Relaxed structures: SrCd4S5

In SrCd4S5, every Cd atom was replaced by Ca, Zn or Hg. Each began in the structure of SrCd4S5, and the atoms and the lattice relaxed within its symmetry.

SrCa4S5 (R-3m), held on the lattice of SrCd4S5, relaxed in PBEsol (VASP):
{"group": "R-3m", "cell": {"a": 3.921, "c": 47.262}, "sites": [["Ca", "6c", 0, 0, 0.1992], ["Ca", "6c", 0, 0, 0.4023], ["S", "3b", 0, 0, 0.5], ["S", "6c", 0, 0, 0.1015], ["S", "6c", 0, 0, 0.2968], ["Sr", "3a", 0, 0, 0]]}
